Relaxed structures: Sc2In3AlN6

The outermost plane of N on both faces of a (010) film of Sc2In3AlN6 was replaced by P, As or Sb. The film has 24 atoms in its cell. They relaxed, at the in-plane lattice that an earlier step gave it.

A (010) film of Sc2In3AlN6, about 10 Å thick (on the ordered crystal's own axes), relaxed in PBEsol (Quantum ESPRESSO):
24
Lattice="5.4903 -0.0006 0 -1.8803 5.2207 0 0 0 20.9748" pbc="T T F"
In 0 0 6.534
N 3.71 1.383 6.629
N -0.1 3.837 6.629
Sc 1.805 2.61 6.666
Al -0.94 2.61 7.945
In 2.745 0 7.997
N 0.816 1.469 8.049
N 2.794 3.751 8.049
In 0 0 9.704
N 3.622 1.337 9.666
N -0.012 3.883 9.666
Sc 1.805 2.61 9.77
Sc 2.745 0 11.205
N 0.928 1.273 11.309
In -0.94 2.61 11.27
N 2.682 3.948 11.309
N 3.734 1.141 12.926
N -0.124 4.079 12.926
Al 0 0 13.029
In 1.805 2.61 12.978
Sc 2.745 0 14.309
N 0.84 1.227 14.346
N 2.77 3.993 14.346
In -0.94 2.61 14.441

A (010) film of Sc2In3AlN6, about 10 Å thick (on the ordered crystal's own axes), with P for the outermost N, relaxed in PBEsol (Quantum ESPRESSO):
24
Lattice="5.4903 -0.0006 0 -1.8803 5.2207 0 0 0 20.9277" pbc="T T F"
P 3.898 1.746 5.271
P -0.288 3.474 5.271
In 0 0 6.181
Sc 1.805 2.61 6.623
In 2.745 0 7.751
N 0.64 1.576 8.027
N 2.97 3.644 8.027
Al -0.94 2.61 8.417
In 0 0 9.515
N 3.62 1.349 9.646
N -0.01 3.871 9.646
Sc 1.805 2.61 9.756
Sc 2.745 0 11.171
N 0.93 1.261 11.282
N 2.68 3.959 11.282
In -0.94 2.61 11.413
Al 0 0 12.511
N 3.91 1.033 12.901
N -0.3 4.187 12.901
In 1.805 2.61 13.177
Sc 2.745 0 14.305
In -0.94 2.61 14.747
P 0.652 0.863 15.657
P 2.958 4.357 15.657

A (010) film of Sc2In3AlN6, about 10 Å thick (on the ordered crystal's own axes), with As for the outermost N, relaxed in PBEsol (Quantum ESPRESSO):
24
Lattice="5.4903 -0.0006 0 -1.8803 5.2207 0 0 0 20.9277" pbc="T T F"
As 3.807 1.628 5.013
As -0.197 3.592 5.013
In 0 0 6.158
Sc 1.805 2.61 6.604
In 2.745 0 7.73
N 0.613 1.586 7.987
N 2.997 3.635 7.987
Al -0.94 2.61 8.45
In 0 0 9.494
N 3.62 1.359 9.671
N -0.01 3.861 9.671
Sc 1.805 2.61 9.757
Sc 2.745 0 11.171
N 0.93 1.251 11.257
N 2.68 3.969 11.257
In -0.94 2.61 11.434
Al 0 0 12.477
N 3.938 1.024 12.941
N -0.328 4.196 12.941
In 1.805 2.61 13.197
Sc 2.745 0 14.323
In -0.94 2.61 14.77
As 0.743 0.982 15.915
As 2.867 4.238 15.915

A (010) film of Sc2In3AlN6, about 10 Å thick (on the ordered crystal's own axes), with Sb for the outermost N, relaxed in PBEsol (Quantum ESPRESSO):
24
Lattice="5.4903 -0.0006 0 -1.8803 5.2207 0 0 0 20.9277" pbc="T T F"
Sb 3.622 1.528 4.532
Sb -0.012 3.693 4.532
In 0 0 6.016
Sc 1.805 2.61 6.62
In 2.745 0 7.68
N 0.573 1.607 7.945
N 3.037 3.613 7.945
Al -0.94 2.61 8.508
In 0 0 9.449
N 3.623 1.361 9.706
N -0.013 3.859 9.706
Sc 1.805 2.61 9.77
Sc 2.745 0 11.158
N 0.927 1.248 11.222
N 2.683 3.972 11.222
In -0.94 2.61 11.478
Al 0 0 12.42
N 3.977 1.003 12.983
N -0.367 4.218 12.983
In 1.805 2.61 13.248
Sc 2.745 0 14.308
In -0.94 2.61 14.912
Sb 0.928 1.082 16.396
Sb 2.682 4.138 16.396
